Monoclinic HfTiZr2Se8 from first principles

HfTiZr2Se8 was modelled from HfZrS4 (C2/c; itself made from HfS2 by substitution) by replacing 50% of the Hf by Ti in an ordered pattern, then replacing S by Se.

We optimised the atoms and lattice with plane-wave r2SCAN+D3(BJ) in VASP, keeping the symmetry. We then ran the hybrid HSE06+D3(BJ) (VASP) on the result. For comparison we relaxed it with rev-vdW-DF2 (VASP).

Computing times, on virtual CPUs of a shared Intel Xeon server
Method | k-points | One run
r2SCAN+D3(BJ) (VASP) | 6×6×5 | 3.7 min on 8 CPUs
rev-vdW-DF2 (VASP) | 6×6×5 | 3.5 min on 12 CPUs
HLE17 (VASP) | 6×6×5 | 27 min on 6 CPUs
HSE06+D3(BJ) (VASP) | 3×3×3 | 9.6 min on 16 CPUs
One run is the wall time to compute the 12-atom cell from scratch, at fixed geometry with those k-points, plus any analysis of its bands, orbitals and charges, which differs between methods.

The density of states is a broadened average over interpolated bands, and can be 20% or more from the value at the Fermi level itself.

data_HfTiZr2Se8
_symmetry_space_group_name_H-M 'C2'
_symmetry_Int_Tables_number 5
_cell_length_a 12.284
_cell_length_b 7.444
_cell_length_c 6.44
_cell_angle_alpha 90
_cell_angle_beta 90.01
_cell_angle_gamma 90
loop_
_atom_site_label
_atom_site_fract_x
_atom_site_fract_y
_atom_site_fract_z
Se1 0.1251 0.384 0.3357
Se2 0.1256 0.8653 0.34
Se3 0.1286 0.1273 0.8368
Se4 0.3745 0.1227 0.1785
Zr1 0 0.1265 0.5
Zr2 0 0.872 0
Ti1 0 0.6261 0.5
Hf1 0 0.3768 0

Method | Band gap (eV) | Formation energy (eV/atom) | Volume per atom (Å³) | Density of states within 0.4 eV of E_F (states/eV per atom)
r2SCAN+D3(BJ) | 0.36 | −1.495 | 24.54 | n/a
HSE06+D3(BJ) | 0.74 | n/a | n/a | n/a
rev-vdW-DF2 | 0.00 | −1.297 | 24.18 | 0.22

In r2SCAN+D3(BJ) the gap is indirect; the valence edge is mainly Se p; the conduction edge is mainly Ti d and Zr d. The tight-binding model GFN1-xTB has no result, as it failed a test of convergence.